Relaxed structures: Sc2TiSiO7

In Sc2TiSiO7, every Ti atom was replaced by Ge, Zr, Sn or Hf. Each began in the structure of Sc2TiSiO7, and the atoms and the lattice relaxed within its symmetry.

Sc2SnSiO7 (Cm), relaxed in PBE (VASP):
{"group": "Cm", "cell": {"a": 6.541, "b": 8.844, "c": 5.178, "beta": 102.23}, "sites": [["O", "2a", 0.0742, 0.5, 0.3296], ["O", "2a", 0.3973, 0, 0.79], ["O", "2a", 0.4735, 0.5, 0.4535], ["O", "4b", 0.2424, 0.1862, 0.19], ["O", "4b", 0.2736, 0.3461, 0.7778], ["Sc", "4b", 0.4916, 0.1965, 0.9943], ["Si", "2a", 0.2764, 0.5, 0.5943], ["Sn", "2a", 0.2634, 0, 0.4084]]}

Sc2HfSiO7 (Cm), relaxed in PBE (VASP):
{"group": "Cm", "cell": {"a": 6.573, "b": 8.766, "c": 5.217, "beta": 102.15}, "sites": [["Hf", "2a", 0.26, 0, 0.4078], ["O", "2a", 0.0761, 0.5, 0.3281], ["O", "2a", 0.4057, 0, 0.7845], ["O", "2a", 0.4803, 0.5, 0.4748], ["O", "4b", 0.2399, 0.1838, 0.186], ["O", "4b", 0.2713, 0.3437, 0.7746], ["Sc", "4b", 0.4921, 0.1949, 0.9947], ["Si", "2a", 0.2714, 0.5, 0.5941]]}

Sc2HfSiO7 (Cm), held on the lattice of Sc2TiSiO7, relaxed in PBE (VASP):
{"group": "Cm", "cell": {"a": 6.465, "b": 8.771, "c": 5.003, "beta": 102.05}, "sites": [["Hf", "2a", 0.2588, 0, 0.4039], ["O", "2a", 0.074, 0.5, 0.3144], ["O", "2a", 0.4005, 0, 0.7888], ["O", "2a", 0.4755, 0.5, 0.4634], ["O", "4b", 0.247, 0.1907, 0.199], ["O", "4b", 0.267, 0.3439, 0.7744], ["Sc", "4b", 0.4978, 0.1952, 0.9958], ["Si", "2a", 0.2676, 0.5, 0.5912]]}
